In2Ga2Sb3P (Fmm2)

In2Ga2Sb3P was modelled from InGaAs2 (P-4m2; itself made from GaAs by substitution) by replacing As by Sb, then replacing 25% of the Sb by P in an ordered pattern.

The geometry is from PBEsol (VASP, 450 eV cutoff) under symmetry constraints. Values from the machine-learned potential PET-MAD-S 1.6 follow a separate relaxation.

Computing times, on virtual CPUs of a shared server
Method | k-points | One run
PBEsol (VASP) | 4×4×4 | 1.9 min on 1 CPU
SCAN (VASP) | 4×4×4 | 9.1 min on 1 CPU
PET-MAD-S 1.6 | n/a | under 1 s on 1 CPU
One run is the wall time to compute the 8-atom cell from scratch, at fixed geometry with those k-points, plus any analysis of its bands, orbitals and charges, which differs between methods.

The formation energy's elemental references include orthorhombic P.

Property | PBEsol | PET-MAD-S 1.6
Formation energy (eV/atom) | −0.108 | −0.240
Volume per atom (Å³) | 29.06 | 29.36
Bulk modulus (GPa) | n/a | 50

It has no band gap in PBEsol.

At 0 K, PET-MAD-S 1.6 finds no imaginary vibration in a supercell of 64 atoms. Its PBEsol energy of mixing from InGaSb2 and InGaP2 in the P-4m2 structure is +23 meV/atom.

data_In2Ga2Sb3P
_symmetry_space_group_name_H-M 'Fmm2'
_symmetry_Int_Tables_number 42
_cell_length_a 8.644
_cell_length_b 8.72
_cell_length_c 12.336
_cell_angle_alpha 90
_cell_angle_beta 90
_cell_angle_gamma 90
loop_
_atom_site_label
_atom_site_fract_x
_atom_site_fract_y
_atom_site_fract_z
Ga1 0.2306 0 0.2439
P1 0 0 0.1342
Sb1 0 0 0.633
Sb2 0.25 0.25 0.3654
In1 0 0.2318 0.0071

In has 1 P at 2.56 and 3 Sb at 2.78 to 2.81 Å; Ga has 1 P at 2.41 and 3 Sb at 2.65 to 2.70 Å.